Computed properties of CeCoIrGe2 (I-4m2)

This crystal was derived from LaCoIrGe2 (I-4m2) by replacing La by Ce.

Structure relaxed by PBEsol in our DFT code. Also run on that structure: LDA (GPAW). Relaxed separately: the machine-learned potential PET-OMat-S.

Computing times, on virtual CPUs of a shared AMD EPYC server
Method | k-points | One run
PBEsol (our DFT code) | 10×10×10 | 2.2 min on 2 CPUs
LDA (GPAW) | 10×10×10 | not given
PET-OMat-S | n/a | under 1 s on 1 CPU
One run is the wall time to compute the 5-atom cell from scratch, at fixed geometry with those k-points, plus any analysis of its bands, orbitals and charges, which differs between methods.

The density of states is a broadened average over interpolated bands, and can be 20% or more from the value at the Fermi level itself. The spins were started parallel, and another order may lie lower.

Formation energy (eV/atom): PBEsol gives −0.654, PET-OMat-S gives −0.652
Spin moment per atom (μB): PBEsol gives 0.09, LDA gives 0.07
Volume per atom (Å³): PBEsol gives 16.75, PET-OMat-S gives 17.46
Bulk modulus (GPa): PET-OMat-S gives 126
Density of states at E_F (states/eV per atom): PBEsol gives 1.41, LDA gives 1.99

It has no band gap in PBEsol, and the states at the Fermi level are mainly Ce f. r2SCAN in our DFT code has no result, as it didn't converge within the allowed steps. r2SCAN-L in the program VASP has no result, as it failed a test of convergence.

At 0 K, PET-OMat-S finds no imaginary vibration in a supercell of 40 atoms.

The crystal is tetragonal (I-4m2). Its primitive cell in extended XYZ format, in Å:
5
Lattice="0 -4.0306 0 -4.0306 0 0 2.0153 -2.0153 -5.1541" pbc="T T T"
Co 0 -2.015 -2.577
Ge -2.015 -2.015 -1.273
Ge 0 -4.031 -3.882
Ce 0 0 0
Ir -2.015 -4.031 -2.577